Relaxed structures: ThGeO4

Films of ThGeO4 with (001) faces were cut to different thicknesses. Each has the bulk's composition, and bare surfaces. Indices refer to the conventional cell of the ordered crystal (I41/a). The in-plane lattice was held at the bulk's, and all atoms relaxed.

ThGeO4 (I41/a), relaxed in r2SCAN+D3(BJ)-ATM:
{"group": "I4_1/a", "origin": 2, "cell": {"a": 5.144, "c": 11.521}, "sites": [["Ge", "4a", 0, 0.25, 0.125], ["O", "16f", 0.1488, 0.4958, 0.796], ["Th", "4b", 0, 0.25, 0.625]]}

The (001) surface of ThGeO4 (I41/a), 5.7 Å film, relaxed in r2SCAN:
12
Lattice="5.152 0 0 0 5.152 0 0 0 17.6947" pbc="T T F"
O 3.919 1.635 6.564
O 1.233 3.517 6.564
Th 2.576 0 7.436
Ge 0 2.576 7.377
O 0.85 1.263 8.277
O 4.302 3.889 8.277
O 3.426 1.263 9.418
O 1.726 3.889 9.418
Th 0 0 10.259
Ge 2.576 2.576 10.318
O 1.343 1.635 11.131
O 3.809 3.517 11.131

The (001) surface of ThGeO4 (I41/a), 5.7 Å film, relaxed in PBEsol:
12
Lattice="5.1403 0 0 0 5.1403 0 0 0 17.6947" pbc="T T F"
O 3.901 1.621 6.572
O 1.239 3.52 6.572
Ge 0 2.57 7.381
Th 2.57 0 7.453
O 0.854 1.251 8.29
O 4.287 3.89 8.29
O 3.424 1.251 9.405
O 1.716 3.89 9.405
Th 0 0 10.241
Ge 2.57 2.57 10.314
O 1.331 1.621 11.123
O 3.81 3.52 11.123

The (001) surface of ThGeO4 (I41/a), 5.7 Å film, relaxed in r2SCAN+D3(BJ)-ATM:
12
Lattice="5.1445 0 0 0 5.1445 0 0 0 17.6947" pbc="T T F"
O 3.913 1.634 6.563
O 1.232 3.511 6.563
Th 2.572 0 7.435
Ge 0 2.572 7.379
O 0.849 1.262 8.28
O 4.296 3.883 8.28
O 3.421 1.262 9.415
O 1.723 3.883 9.415
Th 0 0 10.26
Ge 2.572 2.572 10.315
O 1.341 1.634 11.131
O 3.804 3.511 11.131

The (001) surface of ThGeO4 (I41/a), 8.6 Å film, relaxed in r2SCAN:
18
Lattice="5.152 0 0 0 5.152 0 0 0 20.5586" pbc="T T F"
O 3.924 1.628 6.55
O 1.228 3.524 6.55
Th 2.576 0 7.424
Ge 0 2.576 7.364
O 0.844 1.28 8.286
O 4.308 3.872 8.286
O 3.349 1.246 9.397
O 1.803 3.906 9.397
Th 0 0 10.279
Ge 2.576 2.576 10.279
O 1.246 1.803 11.161
O 3.906 3.349 11.161
O 3.872 0.844 12.273
O 1.28 4.308 12.273
Th 0 2.576 13.134
Ge 2.576 0 13.195
O 1.628 1.228 14.009
O 3.524 3.924 14.009

The (001) surface of ThGeO4 (I41/a), 8.6 Å film, relaxed in PBEsol:
18
Lattice="5.1403 0 0 0 5.1403 0 0 0 20.5586" pbc="T T F"
O 3.909 1.611 6.569
O 1.231 3.529 6.569
Ge 0 2.57 7.382
Th 2.57 0 7.45
O 0.852 1.27 8.312
O 4.288 3.87 8.312
O 3.352 1.236 9.394
O 1.789 3.904 9.394
Th 0 0 10.279
Ge 2.57 2.57 10.279
O 1.236 1.789 11.165
O 3.904 3.352 11.165
O 3.87 0.852 12.247
O 1.27 4.288 12.247
Th 0 2.57 13.108
Ge 2.57 0 13.177
O 1.611 1.231 13.99
O 3.529 3.909 13.99

The (001) surface of ThGeO4 (I41/a), 8.6 Å film, relaxed in r2SCAN+D3(BJ)-ATM:
18
Lattice="5.1445 0 0 0 5.1445 0 0 0 20.5586" pbc="T T F"
O 3.918 1.626 6.552
O 1.226 3.518 6.552
Th 2.572 0 7.427
Ge 0 2.572 7.369
O 0.843 1.278 8.291
O 4.302 3.866 8.291
O 3.344 1.244 9.396
O 1.801 3.9 9.396
Th 0 0 10.279
Ge 2.572 2.572 10.279
O 1.244 1.801 11.162
O 3.9 3.344 11.162
O 3.866 0.843 12.267
O 1.278 4.302 12.267
Th 0 2.572 13.132
Ge 2.572 0 13.19
O 1.626 1.226 14.007
O 3.518 3.918 14.007

The (001) surface of ThGeO4 (I41/a), 11.5 Å film, relaxed in r2SCAN:
24
Lattice="5.152 0 0 0 5.152 0 0 0 23.4224" pbc="T T F"
O 3.927 1.626 6.537
O 1.225 3.526 6.537
Th 2.576 0 7.412
Ge 0 2.576 7.353
O 0.847 1.283 8.277
O 4.305 3.869 8.277
O 3.351 1.246 9.381
O 1.801 3.906 9.381
Th 0 0 10.268
Ge 2.576 2.576 10.26
O 1.261 1.815 11.168
O 3.891 3.337 11.168
O 3.891 0.761 12.255
O 1.261 4.391 12.255
Ge 2.576 0 13.162
Th 0 2.576 13.154
O 1.801 1.33 14.041
O 3.351 3.822 14.041
O 4.305 1.293 15.145
O 0.847 3.859 15.145
Th 2.576 2.576 16.01
Ge 0 0 16.069
O 1.225 0.95 16.885
O 3.927 4.202 16.885

The (001) surface of ThGeO4 (I41/a), 11.5 Å film, relaxed in PBEsol:
24
Lattice="5.1403 0 0 0 5.1403 0 0 0 23.4224" pbc="T T F"
O 3.912 1.609 6.568
O 1.228 3.532 6.568
Th 2.57 0 7.449
Ge 0 2.57 7.382
O 0.855 1.274 8.315
O 4.285 3.866 8.315
O 3.355 1.236 9.388
O 1.786 3.904 9.388
Th 0 0 10.279
Ge 2.57 2.57 10.272
O 1.253 1.798 11.184
O 3.888 3.342 11.184
O 3.888 0.772 12.238
O 1.253 4.368 12.238
Th 0 2.57 13.144
Ge 2.57 0 13.151
O 1.786 1.334 14.034
O 3.355 3.806 14.034
O 4.285 1.296 15.107
O 0.855 3.844 15.107
Ge 0 0 16.04
Th 2.57 2.57 15.973
O 1.228 0.961 16.855
O 3.912 4.179 16.855

The (001) surface of ThGeO4 (I41/a), 11.5 Å film, relaxed in r2SCAN+D3(BJ)-ATM:
24
Lattice="5.1445 0 0 0 5.1445 0 0 0 23.4224" pbc="T T F"
O 3.921 1.624 6.542
O 1.223 3.52 6.542
Th 2.572 0 7.417
Ge 0 2.572 7.361
O 0.846 1.282 8.286
O 4.299 3.862 8.286
O 3.346 1.244 9.383
O 1.799 3.9 9.383
Th 0 0 10.272
Ge 2.572 2.572 10.262
O 1.26 1.812 11.171
O 3.885 3.332 11.171
O 3.885 0.76 12.251
O 1.26 4.385 12.251
Ge 2.572 0 13.16
Th 0 2.572 13.151
O 1.799 1.328 14.04
O 3.346 3.816 14.04
O 4.299 1.29 15.136
O 0.846 3.854 15.136
Th 2.572 2.572 16.005
Ge 0 0 16.061
O 1.223 0.948 16.88
O 3.921 4.197 16.88

The (001) surface of ThGeO4 (I41/a), 14.3 Å film, relaxed in r2SCAN:
30
Lattice="5.152 0 0 0 5.152 0 0 0 26.2862" pbc="T T F"
O 3.927 1.626 6.525
O 1.225 3.526 6.525
Ge 0 2.576 7.341
Th 2.576 0 7.4
O 0.847 1.284 8.266
O 4.305 3.868 8.266
O 3.351 1.247 9.369
O 1.801 3.905 9.369
Ge 2.576 2.576 10.249
Th 0 0 10.256
O 1.264 1.813 11.159
O 3.888 3.339 11.159
O 3.892 0.763 12.239
O 1.26 4.389 12.239
Ge 2.576 0 13.143
Th 0 2.576 13.143
O 1.813 1.316 14.048
O 3.339 3.836 14.048
O 4.389 1.312 15.127
O 0.763 3.84 15.127
Ge 0 0 16.037
Th 2.576 2.576 16.03
O 1.329 0.775 16.918
O 3.823 4.377 16.918
O 3.86 1.729 18.02
O 1.292 3.423 18.02
Th 2.576 0 18.886
Ge 0 2.576 18.945
O 0.95 1.351 19.761
O 4.202 3.801 19.761

The (001) surface of ThGeO4 (I41/a), 14.3 Å film, relaxed in PBEsol:
30
Lattice="5.1403 0 0 0 5.1403 0 0 0 26.2862" pbc="T T F"
O 3.913 1.608 6.567
O 1.228 3.532 6.567
Th 2.57 0 7.449
Ge 0 2.57 7.382
O 0.855 1.274 8.315
O 4.285 3.866 8.315
O 3.355 1.238 9.387
O 1.785 3.903 9.387
Th 0 0 10.278
Ge 2.57 2.57 10.272
O 1.256 1.795 11.187
O 3.884 3.345 11.187
O 3.887 0.775 12.233
O 1.253 4.365 12.233
Ge 2.57 0 13.143
Th 0 2.57 13.143
O 1.795 1.317 14.054
O 3.345 3.824 14.054
O 4.366 1.314 15.099
O 0.775 3.826 15.099
Ge 0 0 16.014
Th 2.57 2.57 16.009
O 1.333 0.785 16.899
O 3.808 4.355 16.899
O 3.844 1.715 17.971
O 1.296 3.425 17.971
Th 2.57 0 18.838
Ge 0 2.57 18.904
O 0.962 1.342 19.719
O 4.179 3.798 19.719

The (001) surface of ThGeO4 (I41/a), 14.3 Å film, relaxed in r2SCAN+D3(BJ)-ATM:
30
Lattice="5.1445 0 0 0 5.1445 0 0 0 26.2862" pbc="T T F"
O 3.921 1.624 6.534
O 1.223 3.52 6.534
Th 2.572 0 7.409
Ge 0 2.572 7.353
O 0.846 1.282 8.278
O 4.299 3.862 8.278
O 3.346 1.245 9.373
O 1.798 3.899 9.373
Th 0 0 10.262
Ge 2.572 2.572 10.254
O 1.263 1.81 11.166
O 3.882 3.334 11.166
O 3.885 0.762 12.238
O 1.259 4.383 12.238
Ge 2.572 0 13.143
Th 0 2.572 13.143
O 1.81 1.313 14.048
O 3.334 3.832 14.048
O 4.382 1.309 15.121
O 0.762 3.835 15.121
Ge 0 0 16.032
Th 2.572 2.572 16.024
O 1.327 0.774 16.913
O 3.817 4.37 16.913
O 3.855 1.726 18.008
O 1.29 3.418 18.008
Th 2.572 0 18.877
Ge 0 2.572 18.933
O 0.948 1.349 19.753
O 4.196 3.795 19.753
